Relaxed structures: SnSi2

The crystal structure of SnSi2 was changed from Pm to MoSi2 type or AlB2 type. The composition was held, and the atoms and the lattice relaxed within each structure's symmetry.

SnSi2 (Pm), relaxed in PBEsol (VASP):
{"group": "Pm", "cell": {"a": 7.111, "b": 4.102, "c": 10.018, "beta": 90.24}, "sites": [["Si", "1a", 0.3409, 0, 0.8366], ["Si", "1a", 0.3575, 0, 0.0715], ["Si", "1a", 0.666, 0, 0.4079], ["Si", "1a", 0.6676, 0, 0.1675], ["Si", "1a", 0.9756, 0, 0.5038], ["Si", "1b", 0.5201, 0.5, 0.4855], ["Si", "1b", 0.8133, 0.5, 0.0891], ["Si", "1b", 0.8255, 0.5, 0.8566], ["Sn", "1a", 0.9937, 0, 0.7644], ["Sn", "1b", 0.1643, 0.5, 0.4252], ["Sn", "1b", 0.1686, 0.5, 0.1493], ["Sn", "1b", 0.5069, 0.5, 0.7425]]}

SnSi2 (I4/mmm), relaxed in r2SCAN (VASP):
{"group": "I4/mmm", "cell": {"a": 3.368, "c": 10.342}, "sites": [["Si", "4e", 0, 0, 0.2846], ["Sn", "2a", 0, 0, 0]]}

SnSi2 (P6/mmm), unstable to distortion according to a learned potential, relaxed in PBEsol (VASP):
{"group": "P6/mmm", "cell": {"a": 4.223, "c": 3.751}, "sites": [["Si", "2d", "1/3", "2/3", 0.5], ["Sn", "1a", 0, 0, 0]]}
